Relaxed structures: GaAl2Sb3

One point defect at a time was put into GaAl2Sb3: Al vacancy (site 1 of 2); Ga vacancy; Sb vacancy (next to 4 Al). The perfect cell has 24 atoms. Its lattice was held, and the atoms relaxed.

A neutral Al vacancy (site 1 of 2) in GaAl2Sb3 (P3m1), 24-atom cell, relaxed in PBEsol:
{"group": "P3m1", "cell": {"a": 8.69, "c": 10.628}, "sites": [["Al", "1c", "2/3", "1/3", 0.3382], ["Al", "3d", 0.007, 0.5035, 0.0041], ["Al", "3d", 0.1649, 0.3299, 0.3236], ["Ga", "1b", "1/3", "2/3", 0.6625], ["Ga", "3d", 0.3208, 0.1604, 0.6728], ["Sb", "1a", 0, 0, 0.7868], ["Sb", "1b", "1/3", "2/3", 0.4093], ["Sb", "1c", "2/3", "1/3", 0.0832], ["Sb", "3d", 0.1488, 0.2976, 0.0701], ["Sb", "3d", 0.3287, 0.1643, 0.4195], ["Sb", "3d", 0.5005, 0.0011, 0.7501]]}

A neutral Ga vacancy in GaAl2Sb3 (P3m1), 24-atom cell, relaxed in PBEsol:
{"group": "P3m1", "cell": {"a": 8.69, "c": 10.628}, "sites": [["Al", "1a", 0, 0, 0.0035], ["Al", "1c", "2/3", "1/3", 0.3317], ["Al", "3d", 0.0025, 0.5012, 0.9909], ["Al", "3d", 0.1732, 0.3464, 0.3404], ["Ga", "3d", 0.34, 0.17, 0.6697], ["Sb", "1a", 0, 0, 0.7479], ["Sb", "1b", "1/3", "2/3", 0.4539], ["Sb", "1c", "2/3", "1/3", 0.0761], ["Sb", "3d", 0.0315, 0.5158, 0.7371], ["Sb", "3d", 0.1688, 0.3375, 0.0847], ["Sb", "3d", 0.3318, 0.1659, 0.4174]]}
